Monoclinic Ga6Sb3Se2S from first principles

This crystal was derived from Sc2SbSe (R-3m) by replacing Sc by Ga, then replacing 33.3% of the Se by S in an ordered pattern.

Structure relaxed by PBEsol in a DFT program. Relaxed separately: the hybrid HSE06, the machine-learned potential PET-OMAD-S and r2SCAN.

Computing times, on virtual CPUs of a shared AMD EPYC server
Method | k-points | One run
PBEsol | 8×8×7 | 3.1 min on 2 CPUs
r2SCAN | 8×8×7 | 85 s on 2 CPUs
HSE06 | 8×8×7 | 78 s on 16 CPUs
HISS | 8×8×7 | 78 s on 16 CPUs
PET-OMAD-S | n/a | under 1 s on 1 CPU
One run is the wall time to compute the 12-atom cell from scratch, at fixed geometry with those k-points, plus any analysis of its bands, orbitals and charges, which differs between methods.

A machine-learned potential finds that this structure, once disturbed, distorts and gains at least 25 meV per atom. The formation energy's elemental references include the S8 molecule. HSE06 tends to make a metal's bands too wide and its moments too large, so a GGA is often nearer to measurement. The density of states is a broadened average over interpolated bands, and can be 20% or more from the value at the Fermi level itself.

Formation energy (eV/atom): PBEsol gives −0.162, HSE06 gives −0.130, PET-OMAD-S gives −0.141, r2SCAN gives −0.139
Volume per atom (Å³): PBEsol gives 21.14, HSE06 gives 21.60, PET-OMAD-S gives 21.17, r2SCAN gives 21.66
Bulk modulus (GPa): PET-OMAD-S gives 63, r2SCAN gives 65
Density of states within 0.4 eV of E_F (states/eV per atom): PBEsol gives 0.38, HSE06 gives 0.31, r2SCAN gives 0.35

It has no band gap in PBEsol, and the states at the Fermi level are mainly Sb p, Ga p and Ga s. It has none in HSE06 or HISS either.

At 0 K, PBEsol finds no imaginary vibration at the zone centre, though r2SCAN finds it unstable, with imaginary vibration at the zone centre (down to 49i cm⁻¹).

The crystal is monoclinic, C2/m (No. 12), with a = 6.655 Å, b = 11.518 Å, c = 6.982 Å, β = 108.6°. Its sites are Ga 8j (0.261, 0.1617, 0.267), 4i (0.256, 0, 0.741); S 2d (0, 1/2, 1/2); Se 4h (0, 0.1663, 1/2); Sb 2a (0, 0, 0), 4g (0, 0.3299, 0).